Relaxed structures from a DFT study of interstitial Fe in ZnInGaO4 (R3m)

They can include metastable forms and reference structures, such as a clean host or a free molecule. Learned potentials proposed many of the starting structures, and made any amorphous part.

A periodic cell (FeGa9In9O36Zn9, charge +2, atomic moments summing to 3.9 μB), relaxed in r2SCAN:
64
Lattice="-4.966 -8.6013 0 4.966 -8.6013 0 -1.6553 -4.7785 8.5883" pbc="T T T"
Zn -0.208 -11.652 0.113
Zn 1.71 -8.328 0.116
Zn -1.459 -2.981 0.188
O 0.144 -9.64 0.419
O 1.643 -12.397 0.496
O -3.308 -9.552 0.535
O 3.281 -9.56 0.497
O -1.659 -6.695 0.536
O -0.004 -15.289 0.551
O -1.792 -12.499 0.611
O 1.652 -6.532 0.611
O 0.115 -3.889 0.614
O -0.019 -11.483 2.419
O 3.33 -11.478 2.429
O -1.599 -8.632 2.393
O 1.66 -8.574 2.42
O -0.002 -17.214 2.506
Ga 0.004 -15.292 2.51
O 1.666 -14.326 2.505
Ga 1.654 -12.42 2.507
Ga -3.288 -9.552 2.504
Ga 0.036 -9.576 2.509
Ga 3.308 -9.555 2.508
Ga -1.648 -6.71 2.505
O -1.647 -14.338 2.6
Ga -1.687 -12.43 2.573
O -3.31 -11.448 2.57
Ga 1.646 -6.656 2.574
O -0.017 -5.743 2.571
Ga 0.033 -3.84 2.586
O -1.702 -18.169 4.45
O 1.642 -12.376 4.449
O 0.016 -9.565 4.447
O -3.326 -15.329 4.502
O 0.013 -15.298 4.475
O -4.976 -12.416 4.504
O -1.63 -12.389 4.5
O -3.268 -9.516 4.468
O -1.669 -6.749 4.469
In -0.01 -17.249 5.409
In -1.687 -14.313 5.446
In 1.69 -14.298 5.41
In -1.646 -8.61 5.548
In -3.312 -11.456 5.555
In 3.307 -11.467 5.564
In -0.001 -11.448 5.554
In 1.638 -8.611 5.554
In -0.011 -5.735 5.554
O -1.605 -16.23 6.649
O -3.298 -13.386 6.593
O -4.972 -10.481 6.579
O -1.658 -10.492 6.608
O 1.65 -10.509 6.609
O -0.02 -7.651 6.606
O -1.685 -4.788 6.58
O 0.012 -13.429 6.652
O -3.445 -7.565 6.707
Fe 0.006 -15.292 7.68
Zn -4.962 -10.525 8.544
Zn -1.643 -4.776 8.544
Zn -3.269 -13.404 8.563
Zn -1.689 -10.518 8.562
Zn 1.676 -10.524 8.559
Zn -0.012 -7.615 8.56

A periodic cell (FeGa9In9O36Zn9, charge +4, atomic moments summing to 3.9 μB), relaxed in r2SCAN:
64
Lattice="-4.966 -8.6013 0 4.966 -8.6013 0 -1.6553 -4.7785 8.5883" pbc="T T T"
Zn -1.638 -14.345 0.008
O 0.289 -9.723 0.036
Zn -0.065 -5.729 0.015
Zn 1.616 -2.82 0.016
Zn -0.184 -11.713 0.184
Zn 1.77 -8.314 0.181
Zn -1.513 -2.961 0.184
O 1.644 -12.399 0.488
O 3.266 -9.572 0.479
O -3.34 -9.519 0.53
O -1.705 -6.688 0.531
O -0.001 -15.298 0.559
O -1.804 -12.49 0.611
O 1.636 -6.525 0.611
O 0.065 -3.864 0.604
O -1.537 -8.672 2.277
O 3.302 -11.465 2.445
O -0.03 -11.396 2.35
O 1.577 -8.611 2.351
Ga -0.012 -15.289 2.494
Ga 1.638 -12.391 2.517
Ga 3.268 -9.563 2.518
Ga -3.288 -9.541 2.485
Ga -1.659 -6.722 2.486
O -0.033 -17.228 2.567
O -1.683 -14.32 2.633
O 1.658 -14.303 2.573
Ga -1.706 -12.396 2.57
O -3.331 -11.433 2.563
Ga 1.605 -6.66 2.571
O -0.043 -5.736 2.564
Ga 0.006 -3.828 2.579
Ga 0.013 -9.566 2.771
O -0.014 -15.286 4.454
O -4.986 -12.414 4.497
O -1.592 -12.332 4.497
O 1.576 -12.319 4.454
O -3.211 -9.486 4.459
O 3.177 -9.541 4.456
O -1.666 -6.814 4.459
O 1.609 -6.792 4.498
O 0 -9.558 4.594
In -0.022 -17.273 5.266
In -1.737 -14.287 5.284
In 1.704 -14.283 5.263
In -3.325 -11.451 5.537
In -0.023 -5.731 5.538
In 3.292 -11.46 5.55
In -1.648 -8.605 5.632
In -0.01 -11.444 5.654
In 1.628 -8.604 5.656
O -4.982 -10.445 6.53
O -1.724 -4.802 6.531
O -3.271 -13.403 6.559
O -1.694 -10.497 6.648
O -0.033 -7.619 6.649
O -1.486 -16.209 6.657
O 1.333 -16.062 6.746
O 0.05 -13.537 6.652
O 1.658 -10.513 6.654
Fe -0.119 -15.217 7.541
Zn -3.338 -13.366 8.519
Zn -4.978 -10.521 8.487
Zn -1.662 -4.777 8.489

A periodic cell (FeGa9In9O36Zn9), relaxed in r2SCAN:
64
Lattice="-4.966 -8.6013 0 4.966 -8.6013 0 -1.6553 -4.7785 8.5883" pbc="T T T"
Zn -4.827 -8.543 0.144
Zn 1.493 -8.523 0.139
O 3.288 -9.55 0.271
O -1.644 -12.407 0.529
O -1.656 -6.705 0.511
O 1.647 -6.629 0.548
O -0.013 -3.806 0.507
O 0.016 -15.211 0.557
O 1.66 -12.528 0.624
O -3.243 -9.591 0.556
O -0.04 -9.64 0.565
O -0.041 -17.255 2.343
O -1.698 -14.299 2.436
O 3.296 -11.448 2.427
O 1.671 -8.605 2.379
Ga -1.555 -6.736 2.438
O 0.026 -5.695 2.419
Ga -0.097 -15.305 2.457
Ga -1.658 -12.415 2.495
O -3.312 -11.484 2.458
O 0.023 -11.513 2.524
Ga -3.286 -9.582 2.504
Ga 0.006 -9.608 2.518
Ga 3.288 -9.572 2.509
O -1.626 -8.635 2.482
Ga 1.652 -6.658 2.525
Ga 0.003 -3.805 2.489
Ga 1.663 -12.479 2.614
O 1.671 -14.458 2.718
O -1.684 -18.148 4.432
O -0.271 -15.396 4.356
O -4.975 -12.408 4.427
O -1.662 -12.419 4.438
O -3.327 -9.584 4.415
O 0.054 -9.552 4.44
O -1.395 -6.754 4.376
O -3.312 -15.307 4.45
Fe 1.659 -15.269 4.513
O 1.675 -12.412 4.527
In -0.033 -17.228 5.506
In -1.668 -14.317 5.54
In -3.305 -11.47 5.508
In -0.003 -11.45 5.487
In 3.316 -11.445 5.499
In -1.612 -8.62 5.497
In 0.014 -5.706 5.545
In 1.661 -8.581 5.575
O -3.316 -7.681 6.518
O -1.635 -16.246 6.619
In 1.654 -14.048 6.576
O -3.311 -13.365 6.582
O -4.956 -10.493 6.561
O -1.665 -10.483 6.563
O 1.659 -10.505 6.598
O 0.001 -7.635 6.603
O -0.251 -13.2 6.75
O -1.411 -4.592 6.768
Zn -3.288 -13.417 8.533
Zn -4.949 -10.542 8.494
Zn -1.648 -10.491 8.522
Zn 1.634 -10.478 8.547
Zn -1.622 -16.312 8.576
Zn -3.353 -7.744 8.585
Zn 0.007 -7.659 8.553

A periodic cell (FeGa9In9O36Zn9, atomic moments summing to 3.9 μB), relaxed in r2SCAN:
64
Lattice="-4.966 -8.6013 0 4.966 -8.6013 0 -1.6553 -4.7785 8.5883" pbc="T T T"
Zn -0.187 -11.584 0.127
Zn 1.672 -8.377 0.153
Zn -1.445 -2.973 0.175
O 0.011 -15.291 0.55
O 1.663 -12.381 0.485
O -3.311 -9.551 0.535
O 0.068 -9.593 0.469
O 3.297 -9.567 0.492
O -1.664 -6.692 0.534
O -1.763 -12.496 0.604
O 1.664 -6.552 0.604
O 0.128 -3.894 0.612
O -0.016 -11.478 2.416
O 3.337 -11.481 2.436
O -1.628 -8.615 2.436
O 1.657 -8.579 2.413
O -0.007 -17.211 2.514
Ga 0.007 -15.29 2.505
O 1.663 -14.312 2.501
Ga 1.657 -12.408 2.503
Ga -3.296 -9.551 2.504
Ga 0.012 -9.563 2.518
Ga 3.306 -9.56 2.504
Ga -1.656 -6.703 2.504
O -1.649 -14.338 2.599
Ga -1.679 -12.428 2.568
O -3.306 -11.448 2.558
Ga 1.645 -6.661 2.567
O -0.018 -5.744 2.557
Ga 0.038 -3.843 2.584
O -1.716 -18.173 4.446
O -3.337 -15.338 4.494
O 0.018 -15.297 4.471
O -4.975 -12.42 4.503
O -1.627 -12.385 4.498
O 1.634 -12.371 4.452
O 0.013 -9.567 4.455
O -3.271 -9.534 4.467
O -1.664 -6.738 4.468
In -0.016 -17.264 5.388
In -1.699 -14.316 5.423
In 1.697 -14.296 5.402
In -3.314 -11.457 5.565
In 0 -11.452 5.58
In 3.305 -11.465 5.568
In -1.647 -8.61 5.551
In 1.638 -8.615 5.577
In -0.014 -5.74 5.561
O -3.302 -13.388 6.586
O -4.976 -10.482 6.582
O -1.658 -10.5 6.618
O 1.653 -10.517 6.621
O -0.017 -7.652 6.615
O -1.687 -4.787 6.582
O -1.603 -16.223 6.651
O -0.006 -13.455 6.68
O -3.398 -7.608 6.694
Fe 0.042 -15.311 7.571
Zn -4.96 -10.503 8.542
Zn -1.647 -4.775 8.541
Zn -3.282 -19.128 8.568
Zn -4.96 -16.221 8.566
Zn -3.292 -13.389 8.551
Zn -1.679 -10.528 8.569

A periodic cell (FeGa9In9O36Zn9, charge +1, atomic moments summing to 3 μB), relaxed in r2SCAN:
64
Lattice="-4.966 -8.6013 0 4.966 -8.6013 0 -1.6553 -4.7785 8.5883" pbc="T T T"
Zn -4.775 -8.524 0.142
Zn 1.46 -8.493 0.148
Zn -1.648 -3.08 0.148
O 3.302 -9.562 0.394
O -0.024 -15.223 0.518
O 1.576 -12.467 0.534
O -1.656 -12.425 0.531
O -1.644 -6.701 0.458
O -3.233 -9.608 0.57
O -0.069 -9.605 0.567
O 1.649 -6.615 0.563
O 0.07 -3.871 0.571
O -0.014 -17.229 2.371
Ga -0.072 -15.303 2.43
O 1.672 -14.369 2.433
O 3.315 -11.459 2.38
O 1.665 -8.611 2.392
Ga -1.585 -6.734 2.373
O -1.674 -14.323 2.496
Ga -1.662 -12.426 2.496
Ga 1.625 -12.393 2.453
O -3.303 -11.476 2.534
O -0.019 -11.471 2.517
Ga -3.283 -9.577 2.521
Ga -0.019 -9.576 2.526
Ga 3.305 -9.565 2.511
O -1.648 -8.6 2.498
Ga 1.655 -6.67 2.525
O -0.002 -5.746 2.5
Ga 0.027 -3.841 2.521
O -1.652 -18.171 4.428
O -3.306 -15.324 4.448
O -0.032 -15.324 4.379
O -4.998 -12.437 4.442
O -1.646 -12.445 4.45
O 1.671 -12.447 4.387
O 0.022 -9.553 4.448
O -3.325 -9.526 4.442
O -1.579 -6.732 4.415
Fe 1.721 -14.468 4.47
In 0.002 -17.213 5.539
In -1.652 -14.34 5.507
In -3.311 -11.474 5.502
In 0.008 -11.494 5.483
In 3.303 -11.492 5.523
In -1.649 -8.617 5.536
In 1.662 -8.614 5.527
In 0.011 -5.743 5.53
O -3.311 -13.388 6.548
O -1.648 -10.526 6.541
O -1.639 -16.244 6.566
O -4.972 -10.528 6.551
O 1.651 -10.543 6.557
O -0.005 -7.649 6.585
O -0.189 -13.279 6.741
O -3.307 -7.897 6.763
O -1.457 -4.681 6.754
In 1.65 -14.343 6.86
Zn -1.688 -16.251 8.523
Zn -3.308 -13.405 8.486
Zn -4.972 -10.526 8.487
Zn -1.64 -10.508 8.48
Zn 1.624 -10.484 8.514
Zn 0.011 -7.662 8.543

A periodic cell (FeGa9In9O36Zn9, charge +3, atomic moments summing to 4.8 μB), relaxed in r2SCAN:
64
Lattice="-4.966 -8.6013 0 4.966 -8.6013 0 -1.6553 -4.7785 8.5883" pbc="T T T"
Zn -0.243 -11.592 0.158
Zn 1.639 -8.324 0.163
Zn -1.409 -3.015 0.189
O 1.657 -12.3 0.444
O 0.112 -9.621 0.423
O 3.201 -9.624 0.441
O 0.002 -15.294 0.546
O -3.328 -9.556 0.53
O -1.665 -6.676 0.531
O -1.786 -12.508 0.614
O 1.663 -6.529 0.614
O 0.145 -3.906 0.631
O -0.015 -11.475 2.405
O 3.337 -11.483 2.428
O -1.614 -8.624 2.385
O 1.656 -8.579 2.402
O -0.034 -17.229 2.477
Ga 0.002 -15.292 2.496
O 1.662 -14.292 2.48
Ga 1.655 -12.395 2.515
Ga -3.298 -9.555 2.494
Ga 0.017 -9.565 2.527
Ga 3.286 -9.57 2.515
Ga -1.65 -6.701 2.494
O -1.651 -14.336 2.628
Ga -1.683 -12.427 2.579
O -3.302 -11.45 2.584
Ga 1.645 -6.659 2.58
O -0.012 -5.748 2.584
Ga 0.047 -3.848 2.608
O 0.02 -9.566 4.446
O -1.718 -18.161 4.462
O -3.321 -15.361 4.511
O 0.03 -15.308 4.462
O -4.976 -12.418 4.522
O -1.6 -12.379 4.512
O 1.628 -12.367 4.463
O -3.259 -9.515 4.461
O -1.664 -6.756 4.462
In -0.002 -17.269 5.367
In -1.699 -14.309 5.38
In 1.712 -14.3 5.365
In -1.627 -8.619 5.53
In -3.305 -11.457 5.563
In 3.312 -11.466 5.581
In 0.006 -11.435 5.563
In 1.633 -8.62 5.565
In -0.004 -5.743 5.562
O -3.282 -13.395 6.582
O -4.968 -10.463 6.581
O -1.647 -10.495 6.611
O 1.652 -10.509 6.619
O -0.011 -7.66 6.609
O -1.698 -4.8 6.58
O -1.495 -16.165 6.699
O 0.01 -13.556 6.701
O -3.461 -7.558 6.714
Fe 0.026 -15.298 7.659
Zn 0.001 -19.098 8.543
Zn 3.297 -13.391 8.543
Zn -3.282 -19.129 8.567
Zn -3.308 -13.382 8.55
Zn -1.682 -10.523 8.563
Zn -0.002 -7.619 8.563

A periodic cell (FeGa9In9O36Zn9, charge +4, atomic moments summing to 3.9 μB), relaxed in r2SCAN:
64
Lattice="-4.966 -8.6013 0 4.966 -8.6013 0 -1.6553 -4.7785 8.5883" pbc="T T T"
Zn 1.631 -8.567 0.009
Zn -1.62 -2.851 0.019
Zn 1.708 -13.933 0.127
O 0.297 -15.419 0.2
Zn 4.821 -8.865 0.188
Zn -1.504 -8.83 0.2
O -1.885 -6.798 0.342
O -3.307 -9.603 0.541
O 1.638 -6.675 0.535
O -1.652 -12.439 0.554
O 3.182 -9.603 0.625
O -0.016 -3.847 0.562
O 1.648 -12.191 0.66
O 0.108 -9.615 0.65
O -1.55 -14.414 2.319
O -0.004 -17.166 2.377
O 1.633 -14.316 2.377
O -1.651 -8.587 2.44
O -0.079 -5.795 2.42
Ga -1.635 -12.465 2.511
Ga -3.312 -9.568 2.541
Ga 1.663 -6.689 2.493
Ga -0.016 -3.843 2.509
Ga 1.637 -12.374 2.619
O -3.3 -11.485 2.576
O -0.024 -11.474 2.628
Ga 0.023 -9.567 2.624
Ga 3.278 -9.533 2.585
O 1.647 -8.575 2.602
Ga -1.716 -6.707 2.589
Ga 0.047 -15.309 2.667
O 3.311 -11.449 2.651
O -1.592 -18.073 4.511
O 0.04 -15.301 4.527
O -3.256 -15.199 4.462
O -4.96 -12.469 4.466
O -1.658 -12.538 4.487
O 1.656 -12.512 4.548
O -3.341 -9.477 4.468
O -0.021 -9.545 4.54
O -1.732 -6.663 4.515
In -3.266 -11.432 5.319
In 3.282 -11.419 5.365
In -0.002 -5.791 5.417
In 0.012 -17.174 5.616
In -1.607 -14.362 5.559
In 1.634 -14.343 5.638
In -0.011 -11.471 5.578
In -1.66 -8.603 5.609
In 1.655 -8.581 5.551
O -1.671 -16.21 6.632
O -0.017 -13.383 6.645
O -1.72 -10.551 6.584
O 1.702 -10.529 6.588
O 0.006 -7.602 6.589
O -4.935 -10.601 6.653
O -3.303 -7.629 6.661
O -3.62 -13.194 6.798
O -1.399 -4.649 6.764
Fe -4.981 -12.296 7.716
Zn -1.684 -10.547 8.544
Zn 1.651 -10.522 8.546
Zn 0.003 -7.719 8.546
Zn -1.707 -16.231 8.586

A periodic cell (FeGa9In9O36Zn9, charge +3, atomic moments summing to 4.8 μB), relaxed in r2SCAN:
64
Lattice="-4.966 -8.6013 0 4.966 -8.6013 0 -1.6553 -4.7785 8.5883" pbc="T T T"
Zn 4.826 -8.739 0.148
Zn 1.644 -14.039 0.194
Zn -1.441 -8.788 0.2
O 0.152 -15.351 0.42
O -1.777 -6.777 0.407
O -1.63 -12.423 0.53
O -3.275 -9.535 0.489
O 1.662 -6.684 0.517
O 0.027 -3.84 0.546
O 1.701 -12.24 0.609
O 0.158 -9.624 0.615
O 3.239 -9.619 0.599
O 0.024 -17.208 2.404
O -1.582 -14.374 2.375
O 1.687 -14.304 2.401
O -1.608 -8.611 2.429
O -0.018 -5.78 2.447
Ga 0.05 -15.305 2.529
Ga -1.608 -12.454 2.491
O -3.27 -11.464 2.543
Ga -3.285 -9.555 2.511
Ga -1.663 -6.708 2.527
Ga 1.696 -6.692 2.482
Ga 0.029 -3.843 2.493
Ga 1.678 -12.378 2.578
O 0.019 -11.477 2.56
O 3.352 -11.462 2.628
Ga 0.071 -9.578 2.591
Ga 3.32 -9.55 2.563
O 1.692 -8.587 2.567
O 0.053 -15.299 4.448
O -1.57 -18.108 4.499
O -3.237 -15.246 4.45
O -4.919 -12.459 4.46
O -1.602 -12.505 4.457
O 1.67 -12.491 4.507
O 0.019 -9.557 4.507
O -3.307 -9.494 4.453
O -1.689 -6.688 4.466
In -3.21 -11.442 5.295
In 3.294 -11.44 5.355
In 0.027 -5.808 5.387
In -1.601 -14.352 5.535
In 1.691 -8.593 5.544
In 0.035 -17.169 5.558
In 1.665 -14.349 5.571
In 0.024 -11.476 5.574
In -1.626 -8.605 5.573
O -1.624 -16.23 6.603
O 0.024 -13.396 6.611
O -1.684 -10.542 6.568
O 1.721 -10.528 6.574
O -3.281 -7.64 6.611
O 0.029 -7.616 6.573
O -3.428 -13.29 6.694
O -4.917 -10.654 6.671
O -1.436 -4.678 6.704
Fe -4.868 -12.345 7.602
Zn -3.269 -19.134 8.548
Zn -1.665 -10.546 8.536
Zn 0.03 -7.677 8.531
Zn -1.655 -16.247 8.558
Zn 0.029 -13.354 8.564
Zn -3.24 -7.644 8.558

A periodic cell (FeGa9In9O36Zn9, charge +3, atomic moments summing to 4.8 μB), relaxed in r2SCAN:
64
Lattice="-4.966 -8.6013 0 4.966 -8.6013 0 -1.6553 -4.7785 8.5883" pbc="T T T"
Zn -1.609 -3.098 0.147
Zn -4.711 -8.5 0.159
Zn 1.441 -8.47 0.165
O 0.024 -15.229 0.52
O 1.633 -12.459 0.522
O 3.317 -9.558 0.508
O -1.643 -6.686 0.52
O -1.662 -12.408 0.577
O -3.233 -9.614 0.589
O -0.039 -9.583 0.561
O 1.665 -6.629 0.555
O 0.091 -3.834 0.583
O 0.005 -17.223 2.4
Ga -0.063 -15.305 2.438
Ga 1.654 -12.353 2.445
O 3.34 -11.443 2.41
O 1.686 -8.603 2.425
Ga -1.568 -6.726 2.429
O -1.656 -14.317 2.486
Ga -1.642 -12.415 2.538
O 0.004 -11.46 2.492
O -1.634 -8.609 2.512
Ga 1.673 -6.668 2.546
O 0.028 -5.721 2.503
O 1.667 -14.339 2.564
Ga -3.274 -9.565 2.566
Ga 0.006 -9.563 2.55
Ga 3.323 -9.551 2.603
Ga 0.037 -3.822 2.564
O -3.29 -11.463 2.665
O -0.089 -15.369 4.403
O 1.693 -12.321 4.412
O -1.551 -6.732 4.415
O -1.64 -18.156 4.492
O -3.291 -15.313 4.473
O -1.571 -12.46 4.517
O -5.028 -12.445 4.514
O -3.311 -9.464 4.515
O 0.043 -9.55 4.475
In 1.655 -14.347 4.742
In -3.291 -11.463 5.494
In -1.611 -8.606 5.541
In 0.036 -5.745 5.542
In -0.008 -17.204 5.596
In -1.667 -14.349 5.558
In 0.021 -11.439 5.557
In 3.321 -11.447 5.592
In 1.67 -8.597 5.57
O -1.631 -16.232 6.617
O -3.305 -13.365 6.588
O -4.936 -10.514 6.586
O -1.652 -10.501 6.588
O 1.667 -10.525 6.613
O -0.004 -7.628 6.595
O 0.122 -13.436 6.651
O -3.292 -7.492 6.655
O -1.731 -4.83 6.686
Fe 1.671 -14.304 7.276
Zn -4.924 -16.258 8.545
Zn -3.302 -13.388 8.544
Zn -4.929 -10.521 8.518
Zn -1.635 -10.494 8.547
Zn -3.322 -19.061 8.574
Zn -1.691 -16.251 8.58

A periodic cell (FeGa9In9O36Zn9, charge +2, atomic moments summing to 3.9 μB), relaxed in r2SCAN:
64
Lattice="-4.966 -8.6013 0 4.966 -8.6013 0 -1.6553 -4.7785 8.5883" pbc="T T T"
Zn 1.617 -14.334 0.011
Zn 3.293 -11.432 0.011
Zn 0.008 -5.742 0.003
Zn 0.17 -11.547 0.194
Zn -1.68 -8.411 0.22
Zn 1.46 -2.943 0.179
O -1.668 -12.359 0.511
O -3.301 -9.571 0.508
O -0.022 -9.556 0.528
O -0.034 -15.271 0.558
O 1.744 -12.473 0.633
O 3.284 -9.535 0.561
O 1.653 -6.677 0.578
O -1.663 -6.567 0.62
O -0.115 -3.883 0.622
O -3.338 -11.465 2.448
O -1.67 -8.579 2.447
O 0.01 -17.202 2.47
Ga -0.008 -15.293 2.521
Ga -1.667 -12.392 2.53
O 0.007 -11.466 2.474
Ga -0.016 -9.549 2.535
Ga 3.315 -9.541 2.525
Ga 1.652 -6.677 2.522
O -1.656 -14.298 2.554
O 1.63 -14.334 2.57
Ga 1.675 -12.43 2.603
O 3.302 -11.441 2.577
Ga -3.323 -9.551 2.558
O 1.638 -8.601 2.564
Ga -1.682 -6.656 2.583
O -0.011 -5.728 2.632
Ga -0.038 -3.815 2.583
O -1.62 -18.132 4.493
O -3.308 -15.284 4.492
O 0 -15.333 4.488
O -4.94 -12.375 4.518
O -1.694 -12.359 4.482
O 1.637 -12.412 4.523
O -3.31 -9.558 4.489
O -0.07 -9.552 4.481
O -1.694 -6.738 4.514
In -1.61 -14.293 5.388
In 1.641 -8.647 5.398
In -0.067 -5.702 5.406
In 0 -17.202 5.575
In 1.636 -14.332 5.583
In -0.015 -11.456 5.582
In 3.3 -11.45 5.58
In -3.324 -11.443 5.598
In -1.685 -8.604 5.6
O -0.045 -13.379 6.592
O -4.976 -10.495 6.642
O -1.67 -10.507 6.641
O 1.635 -10.467 6.594
O -3.333 -7.643 6.641
O -1.652 -4.778 6.599
O -1.736 -16.195 6.702
O -3.323 -13.469 6.699
O 0.052 -7.604 6.684
Fe -3.31 -15.265 7.513
Zn -0.012 -13.366 8.553
Zn 3.297 -13.366 8.57
Zn 1.643 -10.479 8.555

A periodic cell (FeGa9In9O36Zn9, charge +2, atomic moments summing to 3.8 μB), relaxed in r2SCAN:
64
Lattice="-4.966 -8.6013 0 4.966 -8.6013 0 -1.6553 -4.7785 8.5883" pbc="T T T"
Zn -1.694 -8.599 0.01
Zn 1.632 -2.838 0.011
Zn -0.115 -5.666 0.092
Zn -1.453 -14.266 0.197
Zn 1.695 -8.804 0.208
O -1.63 -12.37 0.549
O -0.034 -9.605 0.55
O 1.633 -6.67 0.524
O 0.079 -15.363 0.609
O 1.647 -12.424 0.567
O -3.317 -9.555 0.588
O 3.408 -9.593 0.608
O -1.673 -6.703 0.58
O -0.001 -3.8 0.58
O -1.633 -14.372 2.422
O 1.697 -8.598 2.416
O 1.675 -14.35 2.54
Ga -1.723 -12.458 2.456
Ga 1.72 -12.463 2.482
O -3.318 -11.468 2.486
O 3.33 -11.479 2.537
Ga -0.006 -9.48 2.458
O -1.662 -8.596 2.486
O 0.016 -5.743 2.498
Ga 0.044 -15.325 2.575
O -0.008 -11.463 2.601
Ga -3.292 -9.57 2.554
Ga 3.36 -9.579 2.576
Ga -1.648 -6.699 2.562
Ga 1.663 -6.691 2.564
Ga 0.01 -3.824 2.562
O 0.033 -17.223 2.667
O -1.768 -12.537 4.407
O 0.042 -9.402 4.407
O -1.696 -18.188 4.516
O -3.279 -15.31 4.482
O 0.006 -15.246 4.516
O 1.722 -12.464 4.455
O -4.929 -12.436 4.499
O -3.217 -9.612 4.525
O -1.625 -6.719 4.499
In -0.067 -11.429 4.767
In 0.034 -17.224 5.512
In 0.022 -5.748 5.55
In -1.65 -14.362 5.606
In 1.695 -14.366 5.557
In -3.291 -11.489 5.627
In 3.355 -11.489 5.56
In -1.63 -8.61 5.627
In 1.68 -8.595 5.611
O -1.615 -16.27 6.601
O -3.288 -13.401 6.635
O -4.947 -10.509 6.621
O -3.305 -7.665 6.621
O 0.028 -7.657 6.635
O -1.651 -4.783 6.604
O 0.036 -13.443 6.735
O -1.528 -10.589 6.667
O 1.731 -10.517 6.738
Fe 0.253 -11.621 7.14
Zn -1.628 -16.259 8.531
Zn -6.58 -13.408 8.555
Zn -4.95 -10.525 8.581
Zn -3.298 -7.656 8.581

A periodic cell (FeGa9In9O36Zn9, charge +1, atomic moments summing to 3 μB), relaxed in r2SCAN:
64
Lattice="-4.966 -8.6013 0 4.966 -8.6013 0 -1.6553 -4.7785 8.5883" pbc="T T T"
Zn 1.603 -14.338 0.003
Zn -0.034 -11.477 0.017
Zn -3.164 -11.37 0.037
Zn 3.113 -11.347 0.036
Zn 4.928 -8.583 0.047
Zn -0.01 -6.265 0.199
O -0.038 -15.278 0.588
O -1.657 -12.456 0.596
O 1.605 -12.432 0.574
O -3.3 -9.51 0.59
O -0.05 -9.548 0.59
O 3.266 -9.514 0.601
O -1.784 -6.824 0.601
O 1.756 -6.794 0.618
O -0.03 -3.398 0.622
O -0.013 -5.701 2.342
O -0.032 -17.205 2.488
O 1.611 -14.323 2.495
O -0.022 -11.479 2.513
Ga -3.365 -9.571 2.52
Ga -0.002 -9.579 2.531
Ga -1.71 -6.642 2.525
Ga -0.035 -3.781 2.55
Ga -0.024 -15.298 2.552
O -1.674 -14.343 2.611
Ga -1.666 -12.44 2.566
Ga 1.622 -12.429 2.567
O -3.31 -11.48 2.553
O 3.255 -11.459 2.561
Ga 3.28 -9.547 2.577
O 1.622 -8.609 2.565
Ga 1.655 -6.703 2.588
O -1.677 -8.592 2.697
O -1.655 -6.55 4.44
O -1.67 -18.148 4.518
O -3.396 -15.297 4.509
O 0.011 -15.324 4.511
O -5.008 -12.466 4.479
O 1.63 -12.452 4.509
O -1.667 -12.41 4.508
O -3.409 -9.59 4.466
O 0.026 -9.615 4.48
In -1.681 -8.54 5.061
In -1.678 -14.351 5.505
In -3.371 -11.495 5.505
In -0.032 -17.212 5.617
In 1.63 -14.332 5.604
In 0.002 -11.498 5.554
In 3.282 -11.476 5.556
In 1.625 -8.613 5.582
In -0.033 -5.729 5.635
O -1.699 -16.229 6.639
O -3.317 -13.382 6.595
O -0.051 -13.397 6.629
O -1.7 -10.593 6.595
O -4.986 -10.54 6.628
O 1.624 -10.525 6.623
O -3.256 -7.693 6.612
O -0.102 -7.695 6.621
O -1.685 -4.775 6.665
Fe -1.685 -9.086 7.622
Zn -3.338 -13.446 8.518
Zn -0.02 -13.442 8.578
Zn 1.65 -10.52 8.572

A periodic cell (FeGa9In9O36Zn9, charge +4, atomic moments summing to 3.8 μB), relaxed in r2SCAN:
64
Lattice="-4.966 -8.6013 0 4.966 -8.6013 0 -1.6553 -4.7785 8.5883" pbc="T T T"
Zn 0 -17.134 0.044
Zn 1.567 -14.262 0.044
Zn -3.242 -11.453 0.049
Zn 3.266 -11.432 0.028
Zn -1.871 -8.707 0.21
Zn 1.891 -8.671 0.222
Fe -0.088 -5.571 0.297
O 0.012 -9.434 0.526
O -1.559 -6.68 0.489
O 0.028 -3.799 0.542
O -0.073 -15.252 0.607
O -1.617 -12.387 0.616
O 1.621 -12.351 0.576
O 1.569 -6.636 0.559
O -3.442 -9.608 0.667
O 3.444 -9.595 0.667
O -0.05 -5.662 2.298
O 1.688 -14.324 2.392
O -1.684 -8.563 2.447
Ga 1.667 -12.394 2.536
O 3.34 -11.463 2.515
O 1.682 -8.573 2.482
Ga 0.007 -15.258 2.559
O -1.676 -14.29 2.64
Ga -1.639 -12.367 2.568
O -3.326 -11.459 2.581
O 0.015 -11.396 2.604
Ga -3.346 -9.54 2.643
Ga -0.001 -9.497 2.567
Ga 3.358 -9.549 2.637
Ga 1.664 -6.669 2.582
O 0.014 -17.157 2.65
Ga -1.7 -6.681 2.659
Ga -0.003 -3.747 2.686
O -1.673 -18.149 4.549
O -3.434 -15.236 4.485
O 0.074 -15.216 4.508
O 1.701 -12.456 4.482
O -0.059 -9.47 4.532
O -1.622 -6.64 4.528
O -4.977 -12.468 4.569
O -1.667 -12.316 4.575
O -3.237 -9.53 4.587
In -1.665 -14.351 5.361
In 0.094 -11.419 5.397
In -3.389 -11.415 5.548
In -0.006 -17.152 5.588
In 1.666 -14.297 5.627
In 3.291 -11.44 5.631
In 1.645 -8.561 5.604
In -1.652 -8.526 5.65
In -0.019 -5.711 5.699
O -1.675 -16.149 6.582
O 1.595 -10.488 6.621
O -3.232 -13.303 6.729
O -0.06 -13.265 6.698
O -4.972 -10.479 6.667
O -3.31 -7.602 6.666
O 0 -7.618 6.693
O -1.67 -4.74 6.683
O -1.701 -10.524 7.04
Zn -1.619 -12.546 7.625
Zn -1.659 -16.17 8.545
Zn -3.323 -19.047 8.568
